Relaxed structures: CrNiAs

A uniaxial stress strained CrNiAs along [11-20]. Positive strain is tensile. The atoms and the rest of the lattice relaxed, so that the only stress is the imposed one.

CrNiAs (P-62m), spin-polarized, relaxed in LDA (VASP):
{"group": "P-62m", "cell": {"a": 5.865, "c": 3.605}, "sites": [["As", "1b", 0, 0, 0.5], ["As", "2c", "1/3", "2/3", 0], ["Cr", "3g", 0, 0.5857, 0.5], ["Ni", "3f", 0, 0.2506, 0]]}

CrNiAs (P-62m), -1.5% uniaxial strain along [11-20], spin-polarized, relaxed in LDA (VASP):
{"group": "Amm2", "cell": {"a": 3.623, "b": 10.209, "c": 5.777}, "sites": [["As", "2b", 0.5, 0, 0.001], ["As", "4d", 0, 0.1673, 0.4988], ["Cr", "2b", 0.5, 0, 0.5834], ["Cr", "4e", 0.5, 0.2076, 0.2075], ["Ni", "2a", 0, 0, 0.2509], ["Ni", "4d", 0, 0.1249, 0.8761]]}

CrNiAs (P-62m), -0.75% uniaxial strain along [11-20], spin-polarized, relaxed in LDA (VASP):
{"group": "Amm2", "cell": {"a": 3.614, "b": 10.184, "c": 5.821}, "sites": [["As", "2b", 0.5, 0, 0.0004], ["As", "4d", 0, 0.167, 0.4994], ["Cr", "2b", 0.5, 0, 0.5845], ["Cr", "4e", 0.5, 0.2073, 0.2074], ["Ni", "2a", 0, 0, 0.2507], ["Ni", "4d", 0, 0.1251, 0.8754]]}

CrNiAs (P-62m), +1.5% uniaxial strain along [11-20], other dimensions held, spin-polarized, relaxed in LDA (VASP):
{"group": "Amm2", "cell": {"a": 3.605, "b": 10.159, "c": 5.953}, "sites": [["As", "2b", 0.5, 0, 0.0004], ["As", "4d", 0, 0.1663, 0.4993], ["Cr", "2b", 0.5, 0, 0.412], ["Cr", "4e", 0.5, 0.2068, 0.7935], ["Ni", "2a", 0, 0, 0.7492], ["Ni", "4d", 0, 0.1256, 0.1265]]}
